Relaxed structures: CaMgAu2

One point defect at a time was put into CaMgAu2: Mg vacancy; Mg-on-Ca antisite. The perfect cell has 32 atoms. Its lattice was held, and the atoms relaxed.

CaMgAu2 (P4/mmm), relaxed in r2SCAN:
{"group": "P4/mmm", "cell": {"a": 3.439, "c": 6.912}, "sites": [["Au", "2h", 0.5, 0.5, 0.2832], ["Ca", "1a", 0, 0, 0], ["Mg", "1b", 0, 0, 0.5]]}

CaMgAu2 (P4/mmm), relaxed in PBEsol:
{"group": "P4/mmm", "cell": {"a": 3.415, "c": 6.858}, "sites": [["Au", "2h", 0.5, 0.5, 0.2821], ["Ca", "1a", 0, 0, 0], ["Mg", "1b", 0, 0, 0.5]]}

CaMgAu2 (P4/mmm), relaxed in r2SCAN+SOC:
{"group": "P4/mmm", "cell": {"a": 3.428, "c": 6.901}, "sites": [["Au", "2h", 0.5, 0.5, 0.2843], ["Ca", "1a", 0, 0, 0], ["Mg", "1b", 0, 0, 0.5]]}

A neutral Mg vacancy in CaMgAu2 (P4/mmm), 32-atom cell, relaxed in r2SCAN:
{"group": "I4/mmm", "cell": {"a": 9.727, "c": 13.825}, "sites": [["Au", "16n", 0, 0.2462, 0.3914], ["Au", "16n", 0, 0.2523, 0.1073], ["Ca", "4d", 0, 0.5, 0.25], ["Ca", "4e", 0, 0, 0.2414], ["Ca", "8f", 0.25, 0.25, 0.25], ["Mg", "2b", 0, 0, 0.5], ["Mg", "4c", 0, 0.5, 0], ["Mg", "8h", 0.2483, 0.2483, 0]]}

A neutral Mg vacancy in CaMgAu2 (P4/mmm), 32-atom cell, relaxed in PBEsol:
{"group": "I4/mmm", "cell": {"a": 9.66, "c": 13.717}, "sites": [["Au", "16n", 0, 0.2468, 0.3911], ["Au", "16n", 0, 0.2488, 0.1074], ["Ca", "4d", 0, 0.5, 0.25], ["Ca", "4e", 0, 0, 0.2433], ["Ca", "8f", 0.25, 0.25, 0.25], ["Mg", "2b", 0, 0, 0.5], ["Mg", "4c", 0, 0.5, 0], ["Mg", "8h", 0.2483, 0.2483, 0]]}

A neutral Mg-on-Ca antisite in CaMgAu2 (P4/mmm), 32-atom cell, relaxed in r2SCAN:
{"group": "I4/mmm", "cell": {"a": 9.727, "c": 13.825}, "sites": [["Au", "16n", 0, 0.2415, 0.1383], ["Au", "16n", 0, 0.2498, 0.3573], ["Ca", "2b", 0, 0, 0.5], ["Ca", "4c", 0, 0.5, 0], ["Ca", "8h", 0.2477, 0.2477, 0], ["Mg", "2a", 0, 0, 0], ["Mg", "4d", 0, 0.5, 0.25], ["Mg", "4e", 0, 0, 0.2496], ["Mg", "8f", 0.25, 0.25, 0.25]]}

A neutral Mg-on-Ca antisite in CaMgAu2 (P4/mmm), 32-atom cell, relaxed in PBEsol:
{"group": "I4/mmm", "cell": {"a": 9.66, "c": 13.717}, "sites": [["Au", "16n", 0, 0.2417, 0.1378], ["Au", "16n", 0, 0.2498, 0.358], ["Ca", "2b", 0, 0, 0.5], ["Ca", "4c", 0, 0.5, 0], ["Ca", "8h", 0.2481, 0.2481, 0], ["Mg", "2a", 0, 0, 0], ["Mg", "4d", 0, 0.5, 0.25], ["Mg", "4e", 0, 0, 0.2502], ["Mg", "8f", 0.25, 0.25, 0.25]]}

A neutral Mg-on-Ca antisite in CaMgAu2 (P4/mmm), 32-atom cell, relaxed in r2SCAN+SOC:
{"group": "I4/mmm", "cell": {"a": 9.695, "c": 13.802}, "sites": [["Au", "16n", 0, 0.2409, 0.1385], ["Au", "16n", 0, 0.2497, 0.3567], ["Ca", "2b", 0, 0, 0.5], ["Ca", "4c", 0, 0.5, 0], ["Ca", "8h", 0.2482, 0.2482, 0], ["Mg", "2a", 0, 0, 0], ["Mg", "4d", 0, 0.5, 0.25], ["Mg", "4e", 0, 0, 0.2501], ["Mg", "8f", 0.25, 0.25, 0.25]]}
